Relaxed structures: Sc2NiAs

In Sc2NiAs, every As atom was replaced by P, Sb or Bi. Each began in the structure of Sc2NiAs, and the atoms and the lattice relaxed within its symmetry.

Sc2NiAs (Amm2), relaxed in AM05 (VASP):
{"group": "Amm2", "cell": {"a": 3.826, "b": 3.652, "c": 9.867}, "sites": [["As", "2b", 0.5, 0, 0.5706], ["Ni", "2a", 0, 0, 0.7267], ["Sc", "2a", 0, 0, 0.0002], ["Sc", "2b", 0.5, 0, 0.2863]]}

Sc2NiAs (Amm2), relaxed in r2SCAN-L (VASP):
{"group": "Amm2", "cell": {"a": 3.844, "b": 3.701, "c": 9.942}, "sites": [["As", "2b", 0.5, 0, 0.5685], ["Ni", "2a", 0, 0, 0.7307], ["Sc", "2a", 0, 0, 0.9994], ["Sc", "2b", 0.5, 0, 0.2852]]}

Sc2NiAs (Amm2), relaxed in LDA (CP2K):
{"group": "Amm2", "cell": {"a": 3.767, "b": 3.608, "c": 9.735}, "sites": [["As", "2b", 0.5, 0, 0.5702], ["Ni", "2a", 0, 0, 0.7293], ["Sc", "2a", 0, 0, 0.9987], ["Sc", "2b", 0.5, 0, 0.2856]]}

Sc2NiP (Amm2), relaxed in PBEsol (our DFT code):
{"group": "Amm2", "cell": {"a": 3.736, "b": 3.605, "c": 9.655}, "sites": [["Ni", "2a", 0, 0, 0.7194], ["P", "2b", 0.5, 0, 0.5733], ["Sc", "2a", 0, 0, 0.0034], ["Sc", "2b", 0.5, 0, 0.2876]]}

Sc2NiP (Amm2), relaxed in AM05 (VASP):
{"group": "Amm2", "cell": {"a": 3.738, "b": 3.603, "c": 9.668}, "sites": [["Ni", "2a", 0, 0, 0.7187], ["P", "2b", 0.5, 0, 0.5737], ["Sc", "2a", 0, 0, 0.0036], ["Sc", "2b", 0.5, 0, 0.2879]]}

Sc2NiP (Amm2), relaxed in r2SCAN+rVV10 (our DFT code):
{"group": "Amm2", "cell": {"a": 3.746, "b": 3.641, "c": 9.711}, "sites": [["Ni", "2a", 0, 0, 0.7206], ["P", "2b", 0.5, 0, 0.5731], ["Sc", "2a", 0, 0, 0.0031], ["Sc", "2b", 0.5, 0, 0.2869]]}

Sc2NiP (Amm2), relaxed in r2SCAN-L (VASP):
{"group": "Amm2", "cell": {"a": 3.758, "b": 3.647, "c": 9.732}, "sites": [["Ni", "2a", 0, 0, 0.7226], ["P", "2b", 0.5, 0, 0.5714], ["Sc", "2a", 0, 0, 0.0031], ["Sc", "2b", 0.5, 0, 0.2868]]}

Sc2NiP (Amm2), relaxed in HSE06 (our DFT code):
{"group": "Amm2", "cell": {"a": 3.758, "b": 3.646, "c": 9.742}, "sites": [["Ni", "2a", 0, 0, 0.72], ["P", "2b", 0.5, 0, 0.5731], ["Sc", "2a", 0, 0, 0.0037], ["Sc", "2b", 0.5, 0, 0.287]]}

Sc2NiP (Amm2), relaxed in LDA (CP2K):
{"group": "Amm2", "cell": {"a": 3.692, "b": 3.552, "c": 9.543}, "sites": [["Ni", "2a", 0, 0, 0.7218], ["P", "2b", 0.5, 0, 0.5725], ["Sc", "2a", 0, 0, 0.0026], ["Sc", "2b", 0.5, 0, 0.2869]]}

Sc2NiSb (Amm2), relaxed in PBEsol (our DFT code):
{"group": "Amm2", "cell": {"a": 3.945, "b": 3.819, "c": 10.348}, "sites": [["Ni", "2a", 0, 0, 0.7364], ["Sb", "2b", 0.5, 0, 0.5724], ["Sc", "2a", 0, 0, 0.9878], ["Sc", "2b", 0.5, 0, 0.2872]]}

Sc2NiSb (Amm2), relaxed in AM05 (VASP):
{"group": "Amm2", "cell": {"a": 3.953, "b": 3.817, "c": 10.36}, "sites": [["Ni", "2a", 0, 0, 0.7355], ["Sb", "2b", 0.5, 0, 0.5727], ["Sc", "2a", 0, 0, 0.9881], ["Sc", "2b", 0.5, 0, 0.2874]]}

Sc2NiSb (Amm2), relaxed in r2SCAN+rVV10 (our DFT code):
{"group": "Amm2", "cell": {"a": 3.952, "b": 3.87, "c": 10.4}, "sites": [["Ni", "2a", 0, 0, 0.7376], ["Sb", "2b", 0.5, 0, 0.5723], ["Sc", "2a", 0, 0, 0.9875], ["Sc", "2b", 0.5, 0, 0.2864]]}

Sc2NiSb (Amm2), relaxed in r2SCAN-L (VASP):
{"group": "Amm2", "cell": {"a": 3.967, "b": 3.883, "c": 10.445}, "sites": [["Ni", "2a", 0, 0, 0.7391], ["Sb", "2b", 0.5, 0, 0.5713], ["Sc", "2a", 0, 0, 0.9872], ["Sc", "2b", 0.5, 0, 0.2862]]}

Sc2NiSb (Amm2), relaxed in HSE06 (our DFT code):
{"group": "Amm2", "cell": {"a": 3.965, "b": 3.879, "c": 10.424}, "sites": [["Ni", "2a", 0, 0, 0.7367], ["Sb", "2b", 0.5, 0, 0.5728], ["Sc", "2a", 0, 0, 0.9873], ["Sc", "2b", 0.5, 0, 0.287]]}

Sc2NiSb (Amm2), relaxed in LDA (CP2K):
{"group": "Amm2", "cell": {"a": 3.889, "b": 3.778, "c": 10.235}, "sites": [["Ni", "2a", 0, 0, 0.7394], ["Sb", "2b", 0.5, 0, 0.5716], ["Sc", "2a", 0, 0, 0.9861], ["Sc", "2b", 0.5, 0, 0.2868]]}

Sc2NiBi (Amm2), unstable to distortion according to a learned potential, relaxed in PBEsol (our DFT code):
{"group": "Amm2", "cell": {"a": 3.976, "b": 3.878, "c": 10.631}, "sites": [["Bi", "2b", 0.5, 0, 0.5715], ["Ni", "2a", 0, 0, 0.7443], ["Sc", "2a", 0, 0, 0.9813], ["Sc", "2b", 0.5, 0, 0.2867]]}

Sc2NiBi (Amm2), unstable to distortion according to a learned potential, relaxed in AM05 (VASP):
{"group": "Amm2", "cell": {"a": 3.984, "b": 3.876, "c": 10.634}, "sites": [["Bi", "2b", 0.5, 0, 0.5717], ["Ni", "2a", 0, 0, 0.7434], ["Sc", "2a", 0, 0, 0.9817], ["Sc", "2b", 0.5, 0, 0.2869]]}

Sc2NiBi (Amm2), unstable to distortion according to a learned potential, relaxed in r2SCAN+rVV10 (our DFT code):
{"group": "Amm2", "cell": {"a": 3.987, "b": 3.923, "c": 10.658}, "sites": [["Bi", "2b", 0.5, 0, 0.5712], ["Ni", "2a", 0, 0, 0.7451], ["Sc", "2a", 0, 0, 0.9816], ["Sc", "2b", 0.5, 0, 0.2859]]}

Sc2NiBi (Amm2), unstable to distortion according to a learned potential, relaxed in r2SCAN-L (VASP):
{"group": "Amm2", "cell": {"a": 4.004, "b": 3.938, "c": 10.749}, "sites": [["Bi", "2b", 0.5, 0, 0.5703], ["Ni", "2a", 0, 0, 0.7468], ["Sc", "2a", 0, 0, 0.9808], ["Sc", "2b", 0.5, 0, 0.2859]]}

Sc2NiBi (Amm2), unstable to distortion according to a learned potential, relaxed in HSE06 (our DFT code):
{"group": "Amm2", "cell": {"a": 4.004, "b": 3.934, "c": 10.684}, "sites": [["Bi", "2b", 0.5, 0, 0.5718], ["Ni", "2a", 0, 0, 0.7443], ["Sc", "2a", 0, 0, 0.981], ["Sc", "2b", 0.5, 0, 0.2867]]}

Sc2NiBi (Amm2), unstable to distortion according to a learned potential, relaxed in LDA (CP2K):
{"group": "Amm2", "cell": {"a": 3.922, "b": 3.832, "c": 10.507}, "sites": [["Bi", "2b", 0.5, 0, 0.5706], ["Ni", "2a", 0, 0, 0.7469], ["Sc", "2a", 0, 0, 0.9799], ["Sc", "2b", 0.5, 0, 0.2864]]}

Sc2NiSb (Amm2), held on the lattice of Sc2NiAs, relaxed in r2SCAN (our DFT code):
{"group": "Amm2", "cell": {"a": 3.836, "b": 3.705, "c": 9.938}, "sites": [["Ni", "2a", 0, 0, 0.7366], ["Sb", "2b", 0.5, 0, 0.571], ["Sc", "2a", 0, 0, 0.9885], ["Sc", "2b", 0.5, 0, 0.2876]]}

Sc2NiSb (Amm2), held on the lattice of Sc2NiAs, relaxed in PBEsol (our DFT code):
{"group": "Amm2", "cell": {"a": 3.821, "b": 3.652, "c": 9.853}, "sites": [["Ni", "2a", 0, 0, 0.7359], ["Sb", "2b", 0.5, 0, 0.5708], ["Sc", "2a", 0, 0, 0.9888], ["Sc", "2b", 0.5, 0, 0.2883]]}

Sc2NiSb (Amm2), held on the lattice of Sc2NiAs, relaxed in AM05 (VASP):
{"group": "Amm2", "cell": {"a": 3.825, "b": 3.652, "c": 9.866}, "sites": [["Ni", "2a", 0, 0, 0.7354], ["Sb", "2b", 0.5, 0, 0.571], ["Sc", "2a", 0, 0, 0.9888], ["Sc", "2b", 0.5, 0, 0.2886]]}

Sc2NiSb (Amm2), held on the lattice of Sc2NiAs, relaxed in r2SCAN+rVV10 (our DFT code):
{"group": "Amm2", "cell": {"a": 3.826, "b": 3.691, "c": 9.91}, "sites": [["Ni", "2a", 0, 0, 0.7365], ["Sb", "2b", 0.5, 0, 0.571], ["Sc", "2a", 0, 0, 0.9886], ["Sc", "2b", 0.5, 0, 0.2878]]}

Sc2NiSb (Amm2), held on the lattice of Sc2NiAs, relaxed in r2SCAN-L (VASP):
{"group": "Amm2", "cell": {"a": 3.844, "b": 3.701, "c": 9.942}, "sites": [["Ni", "2a", 0, 0, 0.7372], ["Sb", "2b", 0.5, 0, 0.5702], ["Sc", "2a", 0, 0, 0.9888], ["Sc", "2b", 0.5, 0, 0.2876]]}

Sc2NiSb (Amm2), held on the lattice of Sc2NiAs, relaxed in HSE06 (our DFT code):
{"group": "Amm2", "cell": {"a": 3.835, "b": 3.703, "c": 9.942}, "sites": [["Ni", "2a", 0, 0, 0.7358], ["Sb", "2b", 0.5, 0, 0.5715], ["Sc", "2a", 0, 0, 0.9883], ["Sc", "2b", 0.5, 0, 0.2882]]}

Sc2NiSb (Amm2), held on the lattice of Sc2NiAs, relaxed in LDA (CP2K):
{"group": "Amm2", "cell": {"a": 3.767, "b": 3.608, "c": 9.735}, "sites": [["Ni", "2a", 0, 0, 0.7386], ["Sb", "2b", 0.5, 0, 0.5698], ["Sc", "2a", 0, 0, 0.9877], ["Sc", "2b", 0.5, 0, 0.2878]]}
